Computed properties of TaMnIr2 (I-4m2)

This crystal was built from CrFeIr2 (I-4m2) by replacing Cr by Ta, then replacing Fe by Co, then replacing Co by Mn.

Method
Our DFT code relaxed the cell in r2SCAN, with our DFT code's soft PAW datasets, plane waves to 500 eV, Gaussian smearing of 0.1 eV. A copy was also relaxed with the hybrid HSE06 (our DFT code) and PBEsol (our DFT code).

Computing times, on virtual CPUs of a shared AMD EPYC server
Method | k-points | One run
r2SCAN (our DFT code) | 13×13×13 | 2.4 min on 1 CPU
PBEsol (our DFT code) | 13×13×13 | 77 s on 1 CPU
r2SCAN+rVV10 (VASP) | 13×13×13 | not given
rMS-RPBEl (VASP) | 13×13×13 | not given
HSE06 (our DFT code) | 11×11×11 | 2.4 min on 16 CPUs
One run is the wall time to compute the 4-atom cell from scratch, at fixed geometry with those k-points, plus any analysis of its bands, orbitals and charges, which differs between methods.

r2SCAN tends to overstate a metal's moments. The formation energy's elemental references include antiferromagnetic fcc Mn. HSE06 tends to make a metal's bands too wide and its moments too large, so a GGA is often nearer to measurement. The density of states is a broadened average over interpolated bands, and can be 20% or more from the value at the Fermi level itself. Bulk TaMnIr2 was computed with parallel spins. At its relaxed geometry under PBEsol, the lower of two antiparallel starts ends about 140 meV per magnetic atom lower, so the moment, gap and stability given are not the ground state's. That test may not hold for r2SCAN, which finds much larger moments.

Structure
The crystal is tetragonal (I-4m2). Its primitive cell in fractional coordinates:
a, b, c = 4.91, 4.91, 4.91 Å; α, β, γ = 134.41°, 134.41°, 66.45°
Ta 0 0 0
Mn 0.25 0.75 0.5
Ir 0.5 0.5 0
Ir 0.75 0.25 0.5

Stability
At 0 K, r2SCAN finds no imaginary vibration at the zone centre.

Properties
Property | r2SCAN | HSE06 | PBEsol
Formation energy (eV/atom) | −0.505 | −0.513 | −0.398
Spin moment per atom (μB) | 0.83 | 1.04 | 0.52
Volume per atom (Å³) | 14.86 | 15.06 | 14.23
Bulk modulus (GPa) | n/a | 250 | 270
Density of states at E_F (states/eV per atom) | 0.79 | 0.50 | 0.82
Shear modulus (GPa) | n/a | 79 | 131

It has no band gap in r2SCAN, and the states at the Fermi level are mainly Ir d and Mn d. It has none in HSE06 either.